BiSb6 (C2/m)

The starting structure is that of Sb (Pm-3m), with 1/7 of the Sb replaced by Bi in one ordered arrangement.

Method
PBEsol: plane-wave DFT (GPAW), gave the structure
MACE-MPA-0: machine-learned potential, relaxed for itself

Computing times, on virtual CPUs of a shared server
Method | k-points | One run
PBEsol (GPAW) | 9×9×9 | 8 min on 8 CPUs
SCAN (VASP) | 9×9×9 | not given
MACE-MPA-0 | n/a | under 1 s on 1 CPU
One run is the wall time to compute the 7-atom cell from scratch, at fixed geometry with those k-points, plus any analysis of its bands, orbitals and charges, which differs between methods.

A machine-learned potential finds that this structure, once disturbed, distorts and gains at least 63 meV per atom. The density of states is a broadened average over interpolated bands, and can be 20% or more from the value at the Fermi level itself.

Properties
Formation energy (eV/atom): PBEsol gives 0.034, MACE-MPA-0 gives 0.044
Volume per atom (Å³): PBEsol gives 29.19, MACE-MPA-0 gives 31.07
Bulk modulus (GPa): MACE-MPA-0 gives 32
Density of states at E_F (states/eV per atom): PBEsol gives 0.51

It has no band gap in PBEsol, and the states at the Fermi level are mainly Sb p.

Stability
At 0 K, MACE-MPA-0 finds no imaginary vibration in a supercell of 14 atoms. In PBEsol it is unstable against its elements.

Structure
The crystal is monoclinic (C2/m). Its primitive cell in extended XYZ format, in Å:
7
Lattice="0 -4.3465 0 -6.5277 2.1733 0.0007 -0.7245 2.1733 -7.2021" pbc="T T T"
Sb -1.462 0 -5.069
Sb -2.194 -2.173 -3.06
Sb -2.947 0 -1.029
Sb -4.305 0 -6.173
Sb -5.058 2.173 -4.141
Sb -5.791 0 -2.132
Bi 0 0 0